Tetragonal CsTlGe2Cl6 from first principles

This crystal was derived from CsRbPb2I6 (P4/mmm; itself made from CsPbI3 by substitution) by replacing I by Cl, then replacing Pb by Ge, then replacing Rb by Tl.

PBEsol: plane-wave DFT (Quantum ESPRESSO), gave the structure
G0W0@PBE: many-body GW (VASP), at the PBEsol geometry
MACE-MPA-0: machine-learned potential, relaxed for itself

Computing times, on virtual CPUs of a shared server
Method | k-points | One run
PBEsol (Quantum ESPRESSO) | 5×5×2 | 1.9 min on 4 CPUs
r2SCAN (GPAW) | 5×5×2 | not given
G0W0@PBE (VASP) | 2×2×1 | not given
MACE-MPA-0 | n/a | under 1 s on 1 CPU
One run is the wall time to compute the 10-atom cell from scratch, at fixed geometry with those k-points, plus any analysis of its bands, orbitals and charges, which differs between methods.

A machine-learned potential finds that this structure, once disturbed, distorts and gains at least 33 meV per atom. The G0W0@PBE gap is rough, as its k-mesh is coarse. Spin-orbit coupling is left out of the properties listed below, though the crystal holds Tl. A review of the runs doubts the harmonic-mean electron mass, as the result may have an error that comes from the set-up or the analysis.

{"space_group": "P4/mmm (No. 123)", "abc_angstrom": [5.164, 5.164, 10.381], "angles": [90, 90, 90], "sites": [["Tl", "1c", 0.5, 0.5, 0], ["Cl", "4i", 0, 0.5, 0.2402], ["Cl", "1a", 0, 0, 0], ["Cl", "1b", 0, 0, 0.5], ["Cs", "1d", 0.5, 0.5, 0.5], ["Ge", "2g", 0, 0, 0.246]]}

Ge has 6 Cl at 2.55 to 2.64 Å.

Property | Method and value
Band gap (eV) | PBEsol gives 0.51, G0W0@PBE gives 1.11
Formation energy (eV/atom) | PBEsol gives −1.153, MACE-MPA-0 gives −1.225
Volume per atom (Å³) | PBEsol gives 27.68, MACE-MPA-0 gives 30.02
Harmonic-mean electron mass (m_e) | PBEsol gives 0.121
Harmonic-mean hole mass (m_e) | PBEsol gives 0.05

In PBEsol the gap is direct; the valence edge is mainly Cl p and Ge s; the conduction edge is mainly Ge p.

At 0 K, MACE-MPA-0 finds it unstable, with imaginary vibration at the zone centre (down to 136i cm⁻¹).